CaLu2ZrCu4 (R-3m)

The starting structure is that of LuDyCu2 (Fm-3m), with Dy replaced by equal parts of Ca and Zr in one ordered arrangement.

Method
Structure relaxed by PBE in the program GPAW. Relaxed separately: the machine-learned potential MACE-MPA-0.

Computing times, on virtual CPUs of a shared server
Method | k-points | One run
PBE (GPAW) | 9×9×9 | 9.1 min on 8 CPUs
MACE-MPA-0 | n/a | under 1 s on 1 CPU
One run is the wall time to compute the 8-atom cell from scratch, at fixed geometry with those k-points, plus any analysis of its bands, orbitals and charges, which differs between methods.

The density of states is a broadened average over interpolated bands, and can be 20% or more from the value at the Fermi level itself. The k-mesh alone can make changes of about 3% in the density of states, so its trend here is hardly resolved.

Structure
The crystal is trigonal, R-3m (No. 166, hexagonal axes), with a = 4.777 Å, c = 23.888 Å. Its sites are Ca 3a (0, 0, 0); Cu 6c (0, 0, 0.3837), 6c (0, 0, 0.1318); Zr 3b (0, 0, 1/2); Lu 6c (0, 0, 0.2498).

Stability
At 0 K, MACE-MPA-0 finds no imaginary vibration in a supercell of 64 atoms.

Properties
Formation energy (eV/atom): PBE gives −0.154, MACE-MPA-0 gives −0.160
Volume per atom (Å³): PBE gives 19.67, MACE-MPA-0 gives 19.76
Bulk modulus (GPa): MACE-MPA-0 gives 67
Density of states at E_F (states/eV per atom): PBE gives 0.77

It has no band gap in PBE.